Computed properties of K2PbSnBr6 (P4/mmm)

This crystal was modelled from Cs2PbSnI6 (P4/mmm; itself made from CsPbBr3 by substitution) by replacing Cs by K, then replacing I by Br.

PBE: plane-wave DFT (our DFT code), gave the structure
HSE06@PBE: hybrid DFT (GPAW), at the PBE geometry
PET-OMat-S: machine-learned potential, relaxed for itself

Computing times, on virtual CPUs of a shared Intel Xeon (Granite Rapids) server
Method | k-points | One run
PBE (our DFT code) | 4×4×2 | 48 s on 1 CPU
r2SCAN+rVV10 (our DFT code) | 4×4×2 | 47 s on 1 CPU
HSE06@PBE (GPAW) | 2×2×1 | not given
PET-OMat-S | n/a | under 1 s on 1 CPU
One run is the wall time to compute the 10-atom cell from scratch, at fixed geometry with those k-points, plus any analysis of its bands, orbitals and charges, which differs between methods.

A machine-learned potential finds that this structure, once disturbed, distorts and gains at least 66 meV per atom. Spin-orbit coupling is left out of the properties listed below, though the crystal holds Pb. The formation energy's elemental references include the Br2 molecule.

The crystal is tetragonal (P4/mmm). Its primitive cell in extended XYZ format, in Å:
10
Lattice="5.9252 0 0 0 5.9252 0 0 0 11.8431" pbc="T T T"
Sn 2.963 2.963 0
Br 2.963 0 0
Br 0 2.963 0
Br 2.963 2.963 8.925
Br 2.963 0 5.922
Br 0 2.963 5.922
Br 2.963 2.963 2.918
K 0 0 8.973
K 0 0 2.87
Pb 2.963 2.963 5.922

At 0 K, PBE finds it unstable, with imaginary vibration at the zone centre (down to 52i cm⁻¹).

Property | Method and value
Band gap (eV) | PBE gives 1.04, HSE06@PBE gives 1.62
Formation energy (eV/atom) | PBE gives −1.244, PET-OMat-S gives −1.297
Volume per atom (Å³) | PBE gives 41.58, PET-OMat-S gives 41.40
Harmonic-mean electron mass (m_e) | PBE gives 0.181
Harmonic-mean hole mass (m_e) | PBE gives 0.11
Highest TO phonon at Γ (cm⁻¹) | PBE gives 151, PET-OMat-S gives 153

In PBE the gap is direct; the valence edge is mainly Br p and Sn s; the conduction edge is mainly Sn p.